Trigonal Zn3CdWO7 from first principles

Zn3CdWO7 was derived from Hg4TeO7 (F-43m; itself made from Be4TeO7 by substitution) by replacing Hg by Zn, then replacing Te by W, then replacing 25% of the Zn by Cd in an ordered pattern.

How was it computed?
We optimised the atoms and lattice with plane-wave LDA in Quantum ESPRESSO, keeping the symmetry. We then ran the hybrid PBE0@PBE (GPAW) on the result. For comparison we relaxed it with the machine-learned potential CHGNet 0.3.0.

Computing times, on virtual CPUs of a shared server
Method | k-points | One run
LDA (Quantum ESPRESSO) | 5×5×5 | 2.6 min on 4 CPUs
PBE0@PBE (GPAW) | 3×3×3 | not given
CHGNet 0.3.0 | n/a | under 1 s on 1 CPU
One run is the wall time to compute the 12-atom cell from scratch, at fixed geometry with those k-points, plus any analysis of its bands, orbitals and charges, which differs between methods.

Spin-orbit coupling is left out of the properties listed below, though the crystal holds W.

Where are the atoms?
The crystal is trigonal (R3m). Its primitive cell in fractional coordinates:
a, b, c = 6.016, 6.15, 6.15 Å; α, β, γ = 60°, 59.26°, 59.26°
O 0.7295 0.7568 0.7568
O 0.7626 0.2313 0.7749
O 0.7626 0.2313 0.2313
O 0.2298 0.7824 0.7824
O 0.2298 0.7824 0.2055
O 0.7626 0.7749 0.2313
O 0.2298 0.2055 0.7824
W 0.9935 0.0022 0.0022
Cd 0.1562 0.6146 0.6146
Zn 0.6312 0.1293 0.6197
Zn 0.6312 0.6197 0.6197
Zn 0.6312 0.6197 0.1293

What is known of its stability?
At 0 K, CHGNet 0.3.0 finds no imaginary vibration at the zone centre. Its LDA energy of mixing from Zn4WO7 and Cd4WO7 in the F-43m structure is +26 meV/atom.

What does the calculation predict?
Band gap (eV): LDA gives 2.22, PBE0@PBE gives 4.73
Formation energy (eV/atom): LDA gives −1.740
Volume per atom (Å³): LDA gives 13.25, CHGNet 0.3.0 gives 14.57
Bulk modulus (GPa): CHGNet 0.3.0 gives 110

In LDA the gap is indirect; the valence edge is mainly O p.